Relaxed structures: Au5Ag

The outermost plane of Au on both faces of a (110) film of Au5Ag was replaced by Ni, Pd or Pt. The film has 18 atoms in its cell. They relaxed, at the in-plane lattice that an earlier step gave it.

A (110) film of Au5Ag, about 8 Å thick ({210} on the underlying cubic axes), relaxed in PBEsol:
18
Lattice="4.9865 -0.0113 0 -1.6456 7.4348 0 0 0 20.2601" pbc="T T F"
Au 2.062 1.325 6.703
Au 3.746 4.981 6.663
Ag 4.583 0.149 7.313
Au 1.288 3.905 7.304
Au 0.475 6.475 8.222
Au 3.83 2.741 8.255
Au 1.23 1.676 9.29
Au 2.883 5.399 9.261
Ag 3.753 0.54 10.13
Au 0.437 4.263 10.13
Au 2.977 3.117 10.999
Au -0.357 6.851 10.97
Au 0.398 2.052 12.038
Au 2.03 5.774 12.005
Ag 2.922 0.932 12.947
Au -0.415 4.622 12.956
Au 2.114 3.535 13.597
Au -1.188 7.202 13.557

A (110) film of Au5Ag, about 8 Å thick ({210} on the underlying cubic axes), with Ni for the outermost Au, spin-polarized, relaxed in PBEsol:
18
Lattice="4.9865 -0.0113 0 -1.6456 7.4348 0 0 0 19.934" pbc="T T F"
Ni 2.111 1.35 6.882
Ni 3.878 4.898 6.862
Ag 4.65 0.126 7.211
Au 1.389 3.874 7.184
Au 0.506 6.495 7.974
Au 3.872 2.705 8.057
Au 2.887 5.388 9.094
Au 1.245 1.683 9.163
Ag 3.753 0.54 9.967
Au 0.437 4.263 9.967
Au 2.973 3.128 10.84
Au -0.372 6.844 10.771
Au 1.988 5.811 11.877
Au 0.367 2.031 11.96
Ag 2.855 0.955 12.723
Au -0.515 4.652 12.75
Ni 1.981 3.618 13.072
Ni -1.238 7.177 13.052

A (110) film of Au5Ag, about 8 Å thick ({210} on the underlying cubic axes), with Pd for the outermost Au, relaxed in PBEsol:
18
Lattice="4.9865 -0.0113 0 -1.6456 7.4348 0 0 0 19.934" pbc="T T F"
Pd 2.111 1.317 6.6
Pd 3.792 4.949 6.581
Ag 4.603 0.146 7.198
Au 1.3 3.89 7.186
Au 3.823 2.735 8.13
Au 0.482 6.479 8.092
Au 1.255 1.664 9.097
Au 2.908 5.384 9.071
Ag 3.753 0.54 9.967
Au 0.437 4.263 9.967
Au -0.381 6.863 10.837
Au 2.952 3.132 10.863
Au 0.391 2.048 11.842
Au 2.037 5.781 11.804
Ag 2.903 0.935 12.736
Au -0.427 4.637 12.748
Pd -1.237 7.21 13.334
Pd 2.067 3.567 13.353

A (110) film of Au5Ag, about 8 Å thick ({210} on the underlying cubic axes), with Pt for the outermost Au, relaxed in PBEsol:
18
Lattice="4.9865 -0.0113 0 -1.6456 7.4348 0 0 0 19.934" pbc="T T F"
Pt 3.762 4.936 6.622
Pt 2.098 1.359 6.673
Au 1.271 3.925 7.025
Ag 4.589 0.152 7.108
Au 0.469 6.486 8.065
Au 3.842 2.737 8.159
Au 2.856 5.392 9.079
Au 1.234 1.692 9.15
Ag 3.753 0.54 9.967
Au 0.437 4.263 9.967
Au -0.361 6.835 10.784
Au 3.004 3.124 10.855
Au 2.018 5.778 11.775
Au 0.404 2.041 11.869
Ag 2.917 0.929 12.826
Au -0.398 4.602 12.909
Pt 2.098 3.58 13.312
Pt -1.225 7.168 13.26
